Relaxed structures: CuZn

In CuZn, a fraction x of the Cu atoms was replaced by Ni. Every composition used one cell of 8 atoms with 4 of these sites, and the atoms and the lattice relaxed.

CuZn (P4/mmm), relaxed in PBEsol (VASP):
{"group": "P4/mmm", "cell": {"a": 2.716, "c": 3.351}, "sites": [["Cu", "1a", 0, 0, 0], ["Zn", "1d", 0.5, 0.5, 0.5]]}

Cu3NiZn4 (I4/mmm), relaxed in LDA (SIESTA):
{"group": "I4/mmm", "cell": {"a": 5.231, "c": 6.73}, "sites": [["Cu", "2b", 0, 0, 0.5], ["Cu", "4c", 0, 0.5, 0], ["Ni", "2a", 0, 0, 0], ["Zn", "8f", 0.25, 0.25, 0.25]]}

CuNiZn2 (P4/mmm), relaxed in PBEsol (VASP) (doubtful):
{"group": "P4/mmm", "cell": {"a": 3.747, "c": 3.398}, "sites": [["Cu", "1c", 0.5, 0.5, 0], ["Ni", "1a", 0, 0, 0], ["Zn", "2e", 0, 0.5, 0.5]]}

CuNiZn2 (P4/mmm), relaxed in LDA (SIESTA):
{"group": "P4/mmm", "cell": {"a": 3.716, "c": 3.287}, "sites": [["Cu", "1c", 0.5, 0.5, 0], ["Ni", "1a", 0, 0, 0], ["Zn", "2e", 0, 0.5, 0.5]]}

CuNi3Zn4 (I4/mmm), relaxed in LDA (SIESTA):
{"group": "I4/mmm", "cell": {"a": 5.219, "c": 6.557}, "sites": [["Cu", "2b", 0, 0, 0.5], ["Ni", "2a", 0, 0, 0], ["Ni", "4c", 0, 0.5, 0], ["Zn", "8f", 0.25, 0.25, 0.25]]}

NiZn (P4/mmm), relaxed in LDA (SIESTA):
{"group": "P4/mmm", "cell": {"a": 2.672, "c": 3.086}, "sites": [["Ni", "1a", 0, 0, 0], ["Zn", "1d", 0.5, 0.5, 0.5]]}
